Relaxed structures: ScPtGaAl

In ScPtGaAl, one Al atom in 8 was replaced by Ge or Cd. All runs used one cell of 32 atoms, in which the atoms and the lattice relaxed.

ScPtGaAl (Cmc21), relaxed in PBEsol:
{"group": "Cmc2_1", "cell": {"a": 4.172, "b": 9.714, "c": 6.624}, "sites": [["Al", "4a", 0, 0.3618, 0.3053], ["Ga", "4a", 0, 0.3733, 0.7066], ["Pt", "4a", 0, 0.2059, 0.0014], ["Sc", "4a", 0, 0.0785, 0.5001]]}

Ge substituting for Al in ScPtGaAl (Cmc21), 1 in 8, relaxed in r2SCAN:
32
Lattice="-4.191 0.0102 -6.6456 4.191 0.0102 -6.6456 -4.191 -9.7635 0.015" pbc="T T T"
Pt -4.189 -7.755 -9.966
Pt -2.096 -2.845 -9.964
Sc 0.028 -0.763 -10.004
Sc -2.096 -5.62 -9.95
Al -6.286 -8.389 -8.675
Al -2.096 -8.396 -8.662
Al -4.193 -3.492 -8.665
Al 0.002 -3.492 -8.665
Ga -4.188 -6.105 -8.01
Ga -0.003 -6.105 -8.01
Ga 2.096 -1.254 -7.998
Ga -2.096 -1.209 -8.037
Sc -4.194 -8.998 -6.653
Sc 0.003 -8.998 -6.653
Pt -6.287 -6.879 -6.664
Sc 2.096 -4.102 -6.653
Pt -2.096 -6.882 -6.643
Sc -2.096 -4.092 -6.591
Pt -4.181 -2.019 -6.619
Pt -0.01 -2.019 -6.619
Al -4.192 -6.255 -5.346
Al 0.001 -6.255 -5.346
Al 2.096 -1.353 -5.346
Ge -2.096 -1.226 -5.327
Ga -2.096 -8.524 -4.69
Ga -6.287 -8.43 -4.682
Ga -4.226 -3.694 -4.672
Ga 0.035 -3.694 -4.672
Pt -2.096 -2.873 -3.357
Sc -0.028 -0.773 -3.358
Pt -4.193 -7.765 -3.32
Sc -2.096 -5.633 -3.313

Ge substituting for Al in ScPtGaAl (Cmc21), 1 in 8, relaxed in PBEsol:
32
Lattice="-4.1774 0.0101 -6.5978 4.1774 0.0101 -6.5978 -4.1774 -9.7203 0.0147" pbc="T T T"
Pt -4.176 -7.727 -9.899
Sc -2.089 -5.606 -9.875
Pt -2.089 -2.845 -9.896
Sc 0.03 -0.768 -9.929
Al -6.266 -8.369 -8.61
Al -2.089 -8.38 -8.596
Al -4.179 -3.493 -8.597
Al 0.002 -3.493 -8.597
Ga -4.174 -6.076 -7.957
Ga -0.004 -6.076 -7.957
Ga -2.089 -1.202 -7.984
Ga 2.089 -1.248 -7.944
Sc -4.183 -8.949 -6.598
Sc 0.005 -8.949 -6.598
Pt -6.266 -6.839 -6.621
Pt -2.089 -6.843 -6.602
Sc 2.089 -4.074 -6.6
Pt -4.167 -1.998 -6.573
Pt -0.011 -1.998 -6.573
Sc -2.089 -4.067 -6.544
Al -4.178 -6.209 -5.304
Al 0.001 -6.209 -5.304
Al 2.089 -1.33 -5.301
Ge -2.089 -1.22 -5.284
Ga -2.089 -8.485 -4.663
Ga -6.266 -8.402 -4.654
Ga -4.209 -3.674 -4.644
Ga 0.032 -3.674 -4.644
Pt -4.179 -7.737 -3.301
Sc -2.089 -5.617 -3.283
Pt -2.089 -2.87 -3.335
Sc -0.03 -0.778 -3.332

Cd substituting for Al in ScPtGaAl (Cmc21), 1 in 8, relaxed in r2SCAN:
32
Lattice="-4.1989 -0.0085 -6.7269 4.1989 -0.0085 -6.7269 -4.1989 -9.7568 -0.0126" pbc="T T T"
Pt -4.206 -7.751 -10.096
Sc -2.099 -5.628 -10.103
Pt -2.099 -2.854 -10.116
Sc -0.031 -0.772 -10.041
Al -6.298 -8.417 -8.79
Al -2.099 -8.384 -8.793
Al -4.166 -3.568 -8.816
Al -0.033 -3.568 -8.816
Ga -4.181 -6.144 -8.116
Ga -0.018 -6.144 -8.116
Ga -2.099 -1.277 -8.088
Ga 2.099 -1.236 -8.142
Sc -4.187 -9.022 -6.759
Sc -0.012 -9.022 -6.759
Pt -6.298 -6.883 -6.777
Sc 2.099 -4.12 -6.778
Pt -4.261 -2.087 -6.801
Pt 0.062 -2.087 -6.801
Pt -2.099 -6.907 -6.726
Sc -2.099 -4.102 -6.707
Al -4.207 -6.262 -5.434
Al 0.008 -6.262 -5.434
Al 2.099 -1.369 -5.438
Cd -2.099 -1.199 -5.351
Ga -2.099 -8.534 -4.753
Ga -4.197 -3.633 -4.76
Ga -0.002 -3.633 -4.76
Ga -6.298 -8.372 -4.747
Pt -4.192 -7.742 -3.369
Sc -2.099 -5.679 -3.384
Pt -2.099 -2.963 -3.299
Sc 0.031 -0.763 -3.314

Cd substituting for Al in ScPtGaAl (Cmc21), 1 in 8, relaxed in PBEsol:
32
Lattice="-4.1874 -0.0068 -6.6709 4.1874 -0.0068 -6.6709 -4.1874 -9.7086 -0.01" pbc="T T T"
Pt -4.194 -7.72 -10.016
Sc -2.094 -5.61 -10.011
Pt -2.094 -2.846 -10.034
Sc -0.026 -0.778 -9.958
Al -6.281 -8.394 -8.712
Al -2.094 -8.361 -8.714
Al -4.155 -3.566 -8.737
Al -0.032 -3.566 -8.737
Ga -4.169 -6.111 -8.052
Ga -0.018 -6.111 -8.052
Ga 2.094 -1.23 -8.08
Ga -2.094 -1.264 -8.023
Sc -4.179 -8.966 -6.691
Sc -0.008 -8.966 -6.691
Pt -2.094 -6.861 -6.672
Pt -6.281 -6.837 -6.724
Sc 2.094 -4.085 -6.715
Pt -4.246 -2.059 -6.746
Pt 0.059 -2.059 -6.746
Sc -2.094 -4.067 -6.642
Al -4.195 -6.207 -5.382
Al 0.008 -6.207 -5.382
Al 2.094 -1.342 -5.389
Cd -2.094 -1.185 -5.306
Ga -2.094 -8.491 -4.716
Ga -6.281 -8.338 -4.711
Ga -4.187 -3.613 -4.724
Ga -0.001 -3.613 -4.724
Pt -4.18 -7.713 -3.345
Sc -2.094 -5.661 -3.343
Pt -2.094 -2.956 -3.281
Sc 0.026 -0.771 -3.287
